Computed properties of Ca5MnP4 (Cm)

The starting structure is a calculated one from the Open Quantum Materials Database.

How was it computed?
The geometry is from r2SCAN (our DFT code, 500 eV cutoff) under symmetry constraints. Single-point runs followed with the hybrid HSE06 (our DFT code). Values from PBEsol (our DFT code) follow a separate relaxation.

Computing times, on virtual CPUs of a shared AMD EPYC server
Method | k-points | One run
r2SCAN (our DFT code) | 7×4×7 | 1.7 min on 4 CPUs
r2SCAN (VASP) | 7×4×7 | not given
PBEsol (our DFT code) | 7×4×7 | 89 s on 2 CPUs
r2SCAN+rVV10 (our DFT code) | 7×4×7 | 92 s on 2 CPUs
HSE12s (our DFT code) | 4×2×4 | 76 s on 2 CPUs
HSE06 (our DFT code) | 4×2×4 | 80 s on 2 CPUs
PBEsol+DMFT (w2dynamics) | 8×6×8 | not given
One run is the wall time to compute the 10-atom cell from scratch, at fixed geometry with those k-points, plus any analysis of its bands, orbitals and charges, which differs between methods. DMFT's k-points and times are for primitive cells, which can have fewer atoms, and one run covers its bands and all the iterations of its loop.

The formation energy's elemental references include antiferromagnetic fcc Mn and orthorhombic P. Bulk Ca5MnP4 was computed with parallel spins. At its relaxed geometry under PBEsol, the lower of two antiparallel starts ends about 180 meV per magnetic atom lower, so the moment, gap and stability given are not the ground state's.

What does the calculation predict?
Property | r2SCAN | HSE06 | PBEsol
Band gap (eV) | 0.85 | 1.53 | 0.08
Formation energy (eV/atom) | −1.206 | n/a | −0.971
Spin moment per atom (μB) | 0.50 | 0.50 | 0.50
Volume per atom (Å³) | 24.30 | n/a | 23.38
Bulk modulus (GPa) | n/a | n/a | 50
Harmonic-mean electron mass (m_e) | 4.823 | n/a | n/a

In r2SCAN the conduction edge is mainly Mn d and Ca d. Dynamical mean-field theory (PBEsol+DMFT in w2dynamics; U = 6 eV and J = 0.76 eV on Mn d; a static U of 2 eV on P p) describes the paramagnet at 600 K. Such results depend on U and J, and a gap is typically 0.6 eV off. The paramagnet is an insulator, whose states are 15% Mn d just below the gap and 3% just above. It has a gap of about 1.3 eV and unscreened d moments of up to 4.6 μB.

What is known of its stability?
At 0 K, PBEsol finds no imaginary vibration at the zone centre.

Where are the atoms?
The crystal is monoclinic (Cm). Its primitive cell in fractional coordinates:
a, b, c = 4.092, 7.186, 8.517 Å; α, β, γ = 91.88°, 76.1°, 90°
P 0.2322 0.6066 0.5355
P 0.468 0.7112 0.064
P 0.5898 0.2118 0.8204
P 0.8255 0.1477 0.3489
Ca 0.0011 0.9973 0.9978
Ca 0.0652 0.5122 0.8696
Ca 0.2073 0.0525 0.5854
Ca 0.3878 0.3603 0.2244
Ca 0.8409 0.7497 0.3183
Mn 0.7172 0.4042 0.5655